Relaxed structures: HfO2

In HfO2, every Hf atom was replaced by Ti or Sn. Each began in the structure of HfO2, and the atoms and the lattice relaxed within its symmetry.

TiO2 (I41/amd), held on the lattice of HfO2, relaxed in PBE (VASP):
{"group": "I4_1/amd", "origin": 2, "cell": {"a": 4.005, "c": 10.579}, "sites": [["O", "8e", 0, 0.25, 0.178], ["Ti", "4b", 0, 0.25, 0.375]]}
